Relaxed structures: BiSi3

Biaxial strain was applied to BiSi3 in the (001) plane. Positive strain is tensile. The atoms and the rest of the lattice relaxed, so that the only stress is the imposed one.

BiSi3 (Im-3m), unstable to distortion according to a learned potential, relaxed in WC (Quantum ESPRESSO):
{"group": "Im-3m", "cell": {"a": 5.482}, "sites": [["Bi", "2a", 0, 0, 0], ["Si", "6b", 0, 0, 0.5]]}

BiSi3 (Im-3m), -1% biaxial strain in the (001) plane, relaxed in r2SCAN (VASP):
{"group": "I4/mmm", "cell": {"a": 5.45, "c": 5.521}, "sites": [["Bi", "2a", 0, 0, 0], ["Si", "2b", 0, 0, 0.5], ["Si", "4c", 0, 0.5, 0]]}

BiSi3 (Im-3m), -1% biaxial strain in the (001) plane, relaxed in PBEsol (GPAW):
{"group": "I4/mmm", "cell": {"a": 5.413, "c": 5.477}, "sites": [["Bi", "2a", 0, 0, 0], ["Si", "2b", 0, 0, 0.5], ["Si", "4c", 0, 0.5, 0]]}

BiSi3 (Im-3m), -1% biaxial strain in the (001) plane, relaxed in WC (Quantum ESPRESSO):
{"group": "I4/mmm", "cell": {"a": 5.427, "c": 5.492}, "sites": [["Bi", "2a", 0, 0, 0], ["Si", "2b", 0, 0, 0.5], ["Si", "4c", 0, 0.5, 0]]}

BiSi3 (Im-3m), +1% biaxial strain in the (001) plane, relaxed in r2SCAN (VASP):
{"group": "I4/mmm", "cell": {"a": 5.56, "c": 5.493}, "sites": [["Bi", "2a", 0, 0, 0], ["Si", "2b", 0, 0, 0.5], ["Si", "4c", 0, 0.5, 0]]}

BiSi3 (Im-3m), +1% biaxial strain in the (001) plane, relaxed in PBEsol (GPAW):
{"group": "I4/mmm", "cell": {"a": 5.522, "c": 5.457}, "sites": [["Bi", "2a", 0, 0, 0], ["Si", "2b", 0, 0, 0.5], ["Si", "4c", 0, 0.5, 0]]}

BiSi3 (Im-3m), +1% biaxial strain in the (001) plane, relaxed in WC (Quantum ESPRESSO):
{"group": "I4/mmm", "cell": {"a": 5.537, "c": 5.472}, "sites": [["Bi", "2a", 0, 0, 0], ["Si", "2b", 0, 0, 0.5], ["Si", "4c", 0, 0.5, 0]]}

BiSi3 (Im-3m), +2% biaxial strain in the (001) plane, relaxed in r2SCAN (VASP):
{"group": "I4/mmm", "cell": {"a": 5.615, "c": 5.484}, "sites": [["Bi", "2a", 0, 0, 0], ["Si", "2b", 0, 0, 0.5], ["Si", "4c", 0, 0.5, 0]]}

BiSi3 (Im-3m), +2% biaxial strain in the (001) plane, relaxed in PBEsol (GPAW):
{"group": "I4/mmm", "cell": {"a": 5.577, "c": 5.451}, "sites": [["Bi", "2a", 0, 0, 0], ["Si", "2b", 0, 0, 0.5], ["Si", "4c", 0, 0.5, 0]]}

BiSi3 (Im-3m), +2% biaxial strain in the (001) plane, relaxed in WC (Quantum ESPRESSO):
{"group": "I4/mmm", "cell": {"a": 5.591, "c": 5.463}, "sites": [["Bi", "2a", 0, 0, 0], ["Si", "2b", 0, 0, 0.5], ["Si", "4c", 0, 0.5, 0]]}

BiSi3 (Im-3m), +2% biaxial strain in the (001) plane, other dimensions held, relaxed in r2SCAN (VASP):
{"group": "I4/mmm", "cell": {"a": 5.615, "c": 5.505}, "sites": [["Bi", "2a", 0, 0, 0], ["Si", "2b", 0, 0, 0.5], ["Si", "4c", 0, 0.5, 0]]}

BiSi3 (Im-3m), +2% biaxial strain in the (001) plane, other dimensions held, relaxed in PBEsol (GPAW):
{"group": "I4/mmm", "cell": {"a": 5.577, "c": 5.467}, "sites": [["Bi", "2a", 0, 0, 0], ["Si", "2b", 0, 0, 0.5], ["Si", "4c", 0, 0.5, 0]]}

BiSi3 (Im-3m), +2% biaxial strain in the (001) plane, other dimensions held, relaxed in WC (Quantum ESPRESSO):
{"group": "I4/mmm", "cell": {"a": 5.591, "c": 5.482}, "sites": [["Bi", "2a", 0, 0, 0], ["Si", "2b", 0, 0, 0.5], ["Si", "4c", 0, 0.5, 0]]}
